Relaxed structures: LaO2

In LaO2, every O atom was replaced by S or Se. Each began in the structure of LaO2, and the atoms and the lattice relaxed within its symmetry.

LaO2 (C2/m), relaxed in WC (Quantum ESPRESSO):
{"group": "C2/m", "cell": {"a": 6.762, "b": 4.106, "c": 6.621, "beta": 97.7}, "sites": [["La", "4i", 0.2005, 0, 0.2315], ["O", "4i", 0.0738, 0.5, 0.4256], ["O", "4i", 0.1536, 0, 0.8614]]}

LaO2 (C2/m), relaxed in HSE12 (our DFT code):
{"group": "C2/m", "cell": {"a": 6.795, "b": 4.096, "c": 6.682, "beta": 98.03}, "sites": [["La", "4i", 0.2011, 0, 0.2306], ["O", "4i", 0.0719, 0.5, 0.4292], ["O", "4i", 0.1524, 0, 0.8621]]}

LaO2 (C2/m), relaxed in LDA (CP2K):
{"group": "C2/m", "cell": {"a": 6.736, "b": 4.084, "c": 6.55, "beta": 97.47}, "sites": [["La", "4i", 0.1991, 0, 0.2326], ["O", "4i", 0.0735, 0.5, 0.4256], ["O", "4i", 0.1538, 0, 0.8603]]}

LaS2 (C2/m), relaxed in HSE06 (our DFT code):
{"group": "C2/m", "cell": {"a": 8.148, "b": 5.062, "c": 7.612, "beta": 98.43}, "sites": [["La", "4i", 0.1998, 0, 0.2322], ["S", "4i", 0.0892, 0.5, 0.413], ["S", "4i", 0.1545, 0, 0.8495]]}

LaS2 (C2/m), relaxed in HSE12 (our DFT code):
{"group": "C2/m", "cell": {"a": 8.215, "b": 5.036, "c": 7.595, "beta": 98.31}, "sites": [["La", "4i", 0.1979, 0, 0.2319], ["S", "4i", 0.0898, 0.5, 0.4153], ["S", "4i", 0.1533, 0, 0.8485]]}

LaS2 (C2/m), relaxed in LDA (CP2K):
{"group": "C2/m", "cell": {"a": 8.018, "b": 5.041, "c": 7.374, "beta": 98.29}, "sites": [["La", "4i", 0.1999, 0, 0.2352], ["S", "4i", 0.0892, 0.5, 0.4066], ["S", "4i", 0.1557, 0, 0.8455]]}

LaSe2 (C2/m), relaxed in HSE06 (our DFT code):
{"group": "C2/m", "cell": {"a": 8.415, "b": 5.374, "c": 7.952, "beta": 99.33}, "sites": [["La", "4i", 0.2056, 0, 0.2331], ["Se", "4i", 0.0958, 0.5, 0.4016], ["Se", "4i", 0.1552, 0, 0.8497]]}

LaSe2 (C2/m), relaxed in WC (Quantum ESPRESSO):
{"group": "C2/m", "cell": {"a": 8.244, "b": 5.368, "c": 7.852, "beta": 99.31}, "sites": [["La", "4i", 0.2092, 0, 0.2357], ["Se", "4i", 0.0973, 0.5, 0.3951], ["Se", "4i", 0.1563, 0, 0.8502]]}

LaSe2 (C2/m), relaxed in HSE12 (our DFT code):
{"group": "C2/m", "cell": {"a": 8.451, "b": 5.358, "c": 7.945, "beta": 99.35}, "sites": [["La", "4i", 0.2046, 0, 0.2327], ["Se", "4i", 0.0955, 0.5, 0.4029], ["Se", "4i", 0.1546, 0, 0.8491]]}

LaSe2 (C2/m), relaxed in LDA (CP2K):
{"group": "C2/m", "cell": {"a": 8.262, "b": 5.34, "c": 7.759, "beta": 99.39}, "sites": [["La", "4i", 0.2074, 0, 0.2358], ["Se", "4i", 0.0971, 0.5, 0.3949], ["Se", "4i", 0.1559, 0, 0.8479]]}
